Relaxed structures: MgZnCl4

A uniaxial stress strained MgZnCl4 along [110]. Positive strain is tensile. The atoms and the rest of the lattice relaxed, so that the only stress is the imposed one.

MgZnCl4 (P-4m2), relaxed in rev-vdW-DF2 (VASP):
{"group": "P-4m2", "cell": {"a": 3.774, "c": 10.493}, "sites": [["Cl", "2g", 0, 0.5, 0.3741], ["Cl", "2g", 0, 0.5, 0.8672], ["Mg", "1a", 0, 0, 0], ["Zn", "1c", 0.5, 0.5, 0.5]]}

MgZnCl4 (P-4m2), relaxed in LDA (SIESTA):
{"group": "P-4m2", "cell": {"a": 3.67, "c": 9.805}, "sites": [["Cl", "2g", 0, 0.5, 0.3663], ["Cl", "2g", 0, 0.5, 0.8529], ["Mg", "1a", 0, 0, 0], ["Zn", "1c", 0.5, 0.5, 0.5]]}

MgZnCl4 (P-4m2), -2% uniaxial strain along [110], relaxed in r2SCAN+D3(BJ) (VASP):
{"group": "C222", "cell": {"a": 5.209, "b": 5.379, "c": 10.485}, "sites": [["Cl", "4k", 0.25, 0.25, 0.3754], ["Cl", "4k", 0.25, 0.25, 0.8679], ["Mg", "2a", 0, 0, 0], ["Zn", "2c", 0, 0.5, 0.5]]}

MgZnCl4 (P-4m2), -2% uniaxial strain along [110], relaxed in rev-vdW-DF2 (VASP):
{"group": "C222", "cell": {"a": 5.23, "b": 5.406, "c": 10.555}, "sites": [["Cl", "4k", 0.25, 0.25, 0.3742], ["Cl", "4k", 0.25, 0.25, 0.8673], ["Mg", "2a", 0, 0, 0], ["Zn", "2c", 0, 0.5, 0.5]]}

MgZnCl4 (P-4m2), -2% uniaxial strain along [110], relaxed in LDA (SIESTA):
{"group": "C222", "cell": {"a": 5.086, "b": 5.249, "c": 9.89}, "sites": [["Cl", "4k", 0.25, 0.25, 0.3666], ["Cl", "4k", 0.25, 0.25, 0.8533], ["Mg", "2a", 0, 0, 0], ["Zn", "2c", 0, 0.5, 0.5]]}

MgZnCl4 (P-4m2), -1% uniaxial strain along [110], relaxed in r2SCAN+D3(BJ) (VASP):
{"group": "C222", "cell": {"a": 5.262, "b": 5.347, "c": 10.452}, "sites": [["Cl", "4k", 0.25, 0.25, 0.3754], ["Cl", "4k", 0.25, 0.25, 0.8679], ["Mg", "2a", 0, 0, 0], ["Zn", "2c", 0, 0.5, 0.5]]}

MgZnCl4 (P-4m2), -1% uniaxial strain along [110], relaxed in rev-vdW-DF2 (VASP):
{"group": "C222", "cell": {"a": 5.284, "b": 5.372, "c": 10.521}, "sites": [["Cl", "4k", 0.25, 0.25, 0.3741], ["Cl", "4k", 0.25, 0.25, 0.8672], ["Mg", "2a", 0, 0, 0], ["Zn", "2c", 0, 0.5, 0.5]]}

MgZnCl4 (P-4m2), -1% uniaxial strain along [110], relaxed in LDA (SIESTA):
{"group": "C222", "cell": {"a": 5.138, "b": 5.219, "c": 9.845}, "sites": [["Cl", "4k", 0.25, 0.25, 0.3664], ["Cl", "4k", 0.25, 0.25, 0.8531], ["Mg", "2a", 0, 0, 0], ["Zn", "2c", 0, 0.5, 0.5]]}

MgZnCl4 (P-4m2), +1% uniaxial strain along [110], relaxed in r2SCAN+D3(BJ) (VASP) (doubtful):
{"group": "C222", "cell": {"a": 5.285, "b": 5.368, "c": 10.374}, "sites": [["Cl", "4k", 0.25, 0.25, 0.1323], ["Cl", "4k", 0.25, 0.25, 0.6247], ["Mg", "2a", 0, 0, 0], ["Zn", "2c", 0, 0.5, 0.5]]}

MgZnCl4 (P-4m2), +1% uniaxial strain along [110], relaxed in rev-vdW-DF2 (VASP):
{"group": "C222", "cell": {"a": 5.302, "b": 5.39, "c": 10.467}, "sites": [["Cl", "4k", 0.25, 0.25, 0.1328], ["Cl", "4k", 0.25, 0.25, 0.6259], ["Mg", "2a", 0, 0, 0], ["Zn", "2c", 0, 0.5, 0.5]]}

MgZnCl4 (P-4m2), +1% uniaxial strain along [110], relaxed in LDA (SIESTA):
{"group": "C222", "cell": {"a": 5.158, "b": 5.242, "c": 9.771}, "sites": [["Cl", "4k", 0.25, 0.25, 0.1473], ["Cl", "4k", 0.25, 0.25, 0.6337], ["Mg", "2a", 0, 0, 0], ["Zn", "2c", 0, 0.5, 0.5]]}

MgZnCl4 (P-4m2), +2% uniaxial strain along [110], relaxed in r2SCAN+D3(BJ) (VASP) (doubtful):
{"group": "C222", "cell": {"a": 5.249, "b": 5.421, "c": 10.355}, "sites": [["Cl", "4k", 0.25, 0.25, 0.1323], ["Cl", "4k", 0.25, 0.25, 0.6247], ["Mg", "2a", 0, 0, 0], ["Zn", "2c", 0, 0.5, 0.5]]}

MgZnCl4 (P-4m2), +2% uniaxial strain along [110], relaxed in rev-vdW-DF2 (VASP):
{"group": "C222", "cell": {"a": 5.264, "b": 5.444, "c": 10.453}, "sites": [["Cl", "4k", 0.25, 0.25, 0.1328], ["Cl", "4k", 0.25, 0.25, 0.6258], ["Mg", "2a", 0, 0, 0], ["Zn", "2c", 0, 0.5, 0.5]]}

MgZnCl4 (P-4m2), +2% uniaxial strain along [110], relaxed in LDA (SIESTA):
{"group": "C222", "cell": {"a": 5.126, "b": 5.294, "c": 9.743}, "sites": [["Cl", "4k", 0.25, 0.25, 0.1473], ["Cl", "4k", 0.25, 0.25, 0.6337], ["Mg", "2a", 0, 0, 0], ["Zn", "2c", 0, 0.5, 0.5]]}

MgZnCl4 (P-4m2), +2% uniaxial strain along [110], other dimensions held, relaxed in r2SCAN+D3(BJ) (VASP):
{"group": "C222", "cell": {"a": 5.315, "b": 5.421, "c": 10.421}, "sites": [["Cl", "4k", 0.25, 0.25, 0.1307], ["Cl", "4k", 0.25, 0.25, 0.6231], ["Mg", "2a", 0, 0, 0], ["Zn", "2c", 0, 0.5, 0.5]]}

MgZnCl4 (P-4m2), +2% uniaxial strain along [110], other dimensions held, relaxed in rev-vdW-DF2 (VASP):
{"group": "C222", "cell": {"a": 5.337, "b": 5.444, "c": 10.493}, "sites": [["Cl", "4k", 0.25, 0.25, 0.1314], ["Cl", "4k", 0.25, 0.25, 0.6244], ["Mg", "2a", 0, 0, 0], ["Zn", "2c", 0, 0.5, 0.5]]}

MgZnCl4 (P-4m2), +2% uniaxial strain along [110], other dimensions held, relaxed in LDA (SIESTA):
{"group": "C222", "cell": {"a": 5.19, "b": 5.294, "c": 9.803}, "sites": [["Cl", "4k", 0.25, 0.25, 0.146], ["Cl", "4k", 0.25, 0.25, 0.6323], ["Mg", "2a", 0, 0, 0], ["Zn", "2c", 0, 0.5, 0.5]]}
